Relaxed structures from a DFT study of Au on Si's site in Si3N4 (P31c)

They can include metastable forms and reference structures, such as a clean host or a free molecule. Learned potentials proposed many of the starting structures, and made any amorphous part.

A periodic cell (AuN48Si35, charge +1), relaxed in DD-RSH-CAM:
84
Lattice="3.8763 -6.7139 5.6197 -7.7525 0 5.6197 -3.8763 -6.7139 -5.6197" pbc="T T T"
N -3.866 -6.761 -3.984
N -2.661 -8.887 -2.621
N -6.36 -6.714 -2.577
N -2.613 -4.598 -2.631
N -5.02 -9.341 -1.286
N -1.018 -6.32 -1.283
N -5.6 -4.409 -1.265
N -1.165 -2.619 -1.275
Si -3.544 -8.419 -1.21
N -3.881 -6.711 -1.201
N -8.817 -6.362 -1.244
Si -5.52 -6.146 -1.169
Si -2.578 -5.572 -1.182
Au -1.021 -10.032 -0.08
Si -6.175 -9.585 -0.011
Si -7.983 -7.253 0.01
Si -0.199 -7.032 0.031
Si -5.229 -3.281 0.001
Si -2.317 -2.88 0.008
N -2.548 -8.72 0.148
N -6.333 -6.742 0.219
N -2.697 -4.568 0.197
N -5.56 -9.024 1.527
N -8.791 -6.993 1.537
N -1.018 -6.973 1.543
N -5.039 -4.1 1.525
N -1.693 -2.331 1.54
Si -10.296 -7.863 1.627
Si -2.526 -7.825 1.618
Si -5.5 -7.291 1.638
N -3.866 -6.724 1.627
Si -3.566 -5.015 1.631
Si 0.281 -11.791 1.69
N -1.258 -11.066 1.658
Si -1.644 -0.604 1.66
N -3.92 -11.203 2.514
N -7.747 -4.459 2.479
N -0.032 -4.494 2.452
Si -4.119 -12.882 2.826
Si -2.373 -10.564 2.84
Si -5.239 -10.155 2.791
Si -0.231 -6.157 2.843
Si -7.963 -6.135 2.8
Si 1.526 -3.861 2.759
Si -6.175 -3.815 2.794
Si -1.359 -3.455 2.805
Si -9.084 -3.428 2.814
N -6.545 -11.284 3.013
N -2.653 -8.857 2.988
N 1.389 -6.758 3.017
N -6.322 -6.673 3.025
N -2.629 -4.614 3.017
N -6.568 -2.137 3.007
N -4.98 -9.344 4.323
N 1.986 -4.592 4.271
N -5.543 -4.375 4.313
Si -6.495 -12.302 4.399
Si -3.517 -8.397 4.42
N -3.865 -6.71 4.441
N -1.031 -6.411 4.363
Si -5.478 -6.096 4.432
Si -2.555 -5.581 4.45
Si -7.432 -1.717 4.446
Si 2.202 -6.26 4.452
N -7.543 -8.661 5.245
N -0.014 -8.964 5.316
N -3.87 -2.216 5.314
Si -6.064 -9.517 5.608
Si -0.244 -7.289 5.642
Si -5.206 -3.265 5.599
N -6.801 -11.149 5.749
N -2.614 -8.808 5.819
N 1.412 -6.821 5.847
N -2.687 -4.555 5.821
N -6.483 -2.113 5.814
N -6.294 -6.591 5.868
N -5.527 -9.004 7.143
N -5.048 -4.089 7.129
N -1.041 -7.021 7.169
Si -3.58 -4.996 7.236
Si -2.567 -7.83 7.254
Si -5.495 -7.254 7.252
N -3.871 -6.698 7.265
N -3.892 -6.734 10.074

A periodic cell (AuN48Si35, charge -1), relaxed in DD-RSH-CAM:
84
Lattice="3.8763 -6.7139 5.6197 -7.7525 0 5.6197 -3.8763 -6.7139 -5.6197" pbc="T T T"
N -3.847 -6.78 -3.975
N -2.668 -8.906 -2.623
N -6.368 -6.742 -2.552
N -2.604 -4.605 -2.604
N -5.001 -9.353 -1.274
N -1.012 -6.313 -1.274
N -1.156 -2.643 -1.276
Si -3.506 -8.442 -1.181
N -3.869 -6.719 -1.183
N -8.829 -6.36 -1.221
Si -5.51 -6.156 -1.152
Si -2.562 -5.577 -1.162
N -5.633 -4.421 -1.174
Si -6.161 -9.592 -0.005
Si -7.979 -7.259 0.014
Si -0.182 -7.155 -0.021
Si -5.226 -3.28 0.039
Si -2.307 -2.88 0.015
Au -1 -9.997 0.158
N -2.585 -8.729 0.212
N -6.325 -6.762 0.232
N -2.693 -4.567 0.216
N -5.56 -9.03 1.542
N -8.776 -7.02 1.547
N -1.006 -7.003 1.516
N -1.68 -2.32 1.541
Si -10.292 -7.884 1.64
Si -2.522 -7.835 1.636
N -5.022 -4.09 1.558
Si 0.258 -11.8 1.735
Si -5.491 -7.295 1.652
N -3.863 -6.714 1.663
Si -3.554 -5.014 1.653
Si -1.637 -0.572 1.651
N -1.297 -11.195 1.786
N -0.008 -4.511 2.45
N -7.745 -4.468 2.473
N -3.911 -11.203 2.555
Si -5.233 -10.162 2.814
Si -0.206 -6.188 2.813
Si -7.964 -6.147 2.813
Si 1.581 -3.891 2.768
Si -6.18 -3.825 2.801
Si -1.316 -3.457 2.804
Si -9.093 -3.438 2.796
Si -4.12 -12.878 2.852
Si -2.349 -10.587 2.902
N -6.523 -11.304 3.018
N -2.632 -8.865 3.025
N 1.355 -6.884 3.017
N -6.307 -6.648 3.02
N -2.609 -4.606 3.028
N -6.559 -2.145 3.013
N 2.227 -4.623 4.078
N -4.958 -9.357 4.336
N -5.539 -4.381 4.312
Si -6.533 -12.286 4.437
Si -3.514 -8.406 4.441
N -1.022 -6.419 4.351
Si 2.215 -6.221 4.379
Si -5.475 -6.106 4.446
N -3.853 -6.709 4.454
Si -2.537 -5.583 4.456
Si -7.431 -1.726 4.452
N -7.525 -8.674 4.974
N -0.009 -8.964 5.338
N -3.853 -2.217 5.292
Si -6.14 -9.495 5.564
Si -0.221 -7.277 5.637
Si -5.192 -3.262 5.581
N -6.792 -11.159 5.813
N -2.606 -8.802 5.843
N 1.428 -6.8 5.82
N -2.669 -4.564 5.833
N -6.468 -2.119 5.811
N -6.288 -6.625 5.859
N -5.538 -9.031 7.117
N -5.033 -4.077 7.079
N -1.032 -7.013 7.175
Si -2.564 -7.82 7.269
Si -5.509 -7.291 7.25
N -3.88 -6.702 7.275
Si -3.589 -4.993 7.256
N -3.886 -6.766 10.079

A periodic cell (AuN48Si35, charge +2, atomic moments summing to 0.8 μB), relaxed in r2SCAN:
84
Lattice="3.8763 -6.7139 5.6197 -7.7525 0 5.6197 -3.8763 -6.7139 -5.6197" pbc="T T T"
N -3.865 -6.756 -3.983
N -2.644 -8.879 -2.613
N -6.348 -6.7 -2.579
N -2.612 -4.588 -2.616
N -5.02 -9.346 -1.295
N -8.804 -6.359 -1.254
N -1.026 -6.337 -1.293
N -1.162 -2.616 -1.274
Si -3.56 -8.416 -1.22
N -3.88 -6.708 -1.202
Si -5.517 -6.141 -1.16
Si -2.576 -5.572 -1.173
N -5.609 -4.403 -1.244
Au -1.075 -10.069 -0.094
Si -6.175 -9.591 -0.017
Si -7.976 -7.249 -0.001
Si -0.215 -7.036 0.028
Si -5.227 -3.264 0.011
Si -2.315 -2.886 0
N -2.601 -8.742 0.17
N -6.334 -6.725 0.225
N -2.683 -4.574 0.209
N -5.565 -9.021 1.521
N -8.794 -6.99 1.524
N -1.028 -6.994 1.538
N -5.03 -4.087 1.527
N -1.703 -2.32 1.533
Si -10.29 -7.863 1.626
Si -2.542 -7.827 1.639
Si -5.507 -7.292 1.639
N -3.872 -6.723 1.636
Si -3.569 -5.012 1.638
Si 0.321 -11.796 1.692
N -1.209 -10.997 1.712
Si -1.643 -0.597 1.659
N -0.046 -4.497 2.423
N -3.915 -11.194 2.494
N -7.745 -4.463 2.467
Si 1.509 -3.846 2.702
Si -4.112 -12.881 2.817
Si -5.252 -10.151 2.783
Si -0.244 -6.165 2.835
Si -7.961 -6.143 2.79
Si -6.172 -3.81 2.788
Si -1.377 -3.451 2.795
Si -9.076 -3.427 2.818
Si -2.385 -10.543 2.878
N -6.558 -11.276 3.025
N -2.641 -8.844 3.018
N 1.377 -6.781 3.018
N -6.329 -6.697 3.033
N -2.644 -4.606 3.026
N -6.554 -2.133 3.019
N 2.019 -4.598 4.193
N -4.978 -9.35 4.321
N -5.55 -4.383 4.308
Si -6.48 -12.309 4.401
Si -3.522 -8.389 4.441
N -1.03 -6.396 4.362
Si 2.217 -6.284 4.44
Si -5.483 -6.101 4.426
N -3.871 -6.706 4.453
Si -2.559 -5.577 4.456
Si -7.427 -1.724 4.454
N -0.008 -8.951 5.296
N -7.539 -8.683 5.257
N -3.867 -2.214 5.285
Si -6.051 -9.55 5.613
Si -0.238 -7.271 5.636
Si -5.205 -3.264 5.58
N -6.757 -11.182 5.764
N -2.627 -8.812 5.837
N -2.671 -4.561 5.833
N -6.492 -2.127 5.826
N 1.413 -6.764 5.856
N -6.304 -6.616 5.863
N -5.527 -9.012 7.145
N -5.048 -4.094 7.108
N -1.037 -7.018 7.166
Si -3.578 -4.996 7.239
Si -2.564 -7.828 7.265
Si -5.491 -7.267 7.253
N -3.875 -6.697 7.275
N -3.882 -6.738 10.079
